Computed properties of Ag2AlAsS4 (P1)

The starting structure is a calculated one from the Alexandria database (agm004786718).

Method
Our DFT code relaxed the cell in PBEsol, with our DFT code's soft PAW datasets, plane waves to 420 eV, Gaussian smearing of 0.02 eV. That geometry also served for the hybrid HSE06 (VASP). A copy was also relaxed with the machine-learned potential PET-MAD-S 1.6.

Computing times, on virtual CPUs of a shared Intel Xeon server
Method | k-points | One run
PBEsol (our DFT code) | 5×4×5 | 3.5 min on 1 CPU
r2SCAN (VASP) | 5×4×5 | not given
HLE17 (VASP) | 5×4×5 | not given
HSE06 (VASP) | 3×3×3 | not given
HISS (our DFT code) | 3×3×3 | 2.9 min on 1 CPU
PET-MAD-S 1.6 | n/a | under 1 s on 1 CPU
One run is the wall time to compute the 8-atom cell from scratch, at fixed geometry with those k-points, plus any analysis of its bands, orbitals and charges, which differs between methods. Semilocal runs correct the energies, forces and stresses of HISS (our DFT code) for a coarse k-mesh, and a single run's time leaves them out.

The formation energy's elemental references include the S8 molecule. A review of the runs doubts the band gap from HISS (our DFT code), as this method may have relaxed the cell to another structure than the given one.

Structure
The crystal is triclinic (P1). Its primitive cell in POSCAR format:
Ag2AlAsS4
1.0
0.0219 -5.0239 0.0003
-5.9653 -0.0013 -0.0002
-2.0237 -2.5665 -5.58
Al S As Ag
1 4 1 2
Direct
0.4666 0.4684 0.0211
0.1183 0.1351 0.2738
0.3906 0.7934 0.7855
0.6578 0.6064 0.2295
0.8348 0.3427 0.7472
0.6651 0.2286 0.5011
0.0004 0.0047 0.9799
0.2031 0.721 0.5051

Properties
Band gap (eV): PBEsol gives 1.11, HSE06 gives 1.92
Formation energy (eV/atom): PBEsol gives −0.367, PET-MAD-S 1.6 gives −0.476
Volume per atom (Å³): PBEsol gives 20.90, PET-MAD-S 1.6 gives 22.04
Mean static permittivity: PBEsol gives 16.2
Bulk modulus (GPa): PBEsol gives 46, PET-MAD-S 1.6 gives 40

In PBEsol the gap is indirect; the valence edge is mainly S p. The hybrid HISS in our DFT code disagrees on the band gap, giving 2.75 eV. r2SCAN in our DFT code has no result, as its relaxation didn't settle in 14 steps. The hybrid HSE06 in our DFT code has no result, as its relaxation didn't settle in 14 steps.

Stability
At 0 K, PBEsol finds no imaginary vibration at the zone centre.